Relaxed structures: InAlN2

In InAlN2, one N atom in 14 was replaced by C, O or S. All runs used one cell of 28 atoms, in which the atoms and the lattice relaxed.

C substituting for N in InAlN2 (R-3m), 1 in 14, relaxed in PBE (VASP):
{"group": "R3", "cell": {"a": 8.241, "c": 15.452}, "sites": [["Al", "3a", 0, 0, 0.7855], ["Al", "9b", 0.0483, 0.8108, 0.4523], ["Al", "9b", 0.1406, 0.4241, 0.7854], ["C", "3a", 0, 0, 0.0449], ["In", "3a", 0, 0, 0.2849], ["In", "9b", 0.0471, 0.8105, 0.9533], ["In", "9b", 0.1423, 0.4287, 0.2859], ["N", "3a", 0, 0, 0.5248], ["N", "9b", 0.0446, 0.8105, 0.7142], ["N", "9b", 0.0454, 0.8057, 0.1921], ["N", "9b", 0.1403, 0.4262, 0.5226], ["N", "9b", 0.1439, 0.4325, 0.0475]]}

O substituting for N in InAlN2 (R-3m), 1 in 14, relaxed in PBE (VASP):
{"group": "R3", "cell": {"a": 8.233, "c": 15.588}, "sites": [["Al", "3a", 0, 0, 0.0718], ["Al", "9b", 0.0443, 0.8078, 0.7377], ["Al", "9b", 0.1388, 0.4242, 0.0732], ["In", "3a", 0, 0, 0.5713], ["In", "9b", 0.0481, 0.806, 0.2357], ["In", "9b", 0.143, 0.4294, 0.5718], ["N", "3a", 0, 0, 0.8086], ["N", "9b", 0.049, 0.8116, 0.4751], ["N", "9b", 0.0508, 0.809, 0], ["N", "9b", 0.1416, 0.4256, 0.3332], ["N", "9b", 0.1442, 0.4295, 0.8092], ["O", "3a", 0, 0, 0.3405]]}

S substituting for N in InAlN2 (R-3m), 1 in 14, relaxed in PBE (VASP):
{"group": "R3", "cell": {"a": 8.389, "c": 15.73}, "sites": [["Al", "3a", 0, 0, 0.3562], ["Al", "9b", 0.0418, 0.2716, 0.023], ["Al", "9b", 0.1404, 0.7014, 0.3589], ["In", "3a", 0, 0, 0.8635], ["In", "9b", 0.0419, 0.2328, 0.522], ["In", "9b", 0.1293, 0.7157, 0.8644], ["N", "3a", 0, 0, 0.6189], ["N", "9b", 0.0395, 0.2292, 0.7618], ["N", "9b", 0.0504, 0.2356, 0.2846], ["N", "9b", 0.1463, 0.7174, 0.0924], ["N", "9b", 0.1495, 0.7337, 0.616], ["S", "3a", 0, 0, 0.0924]]}
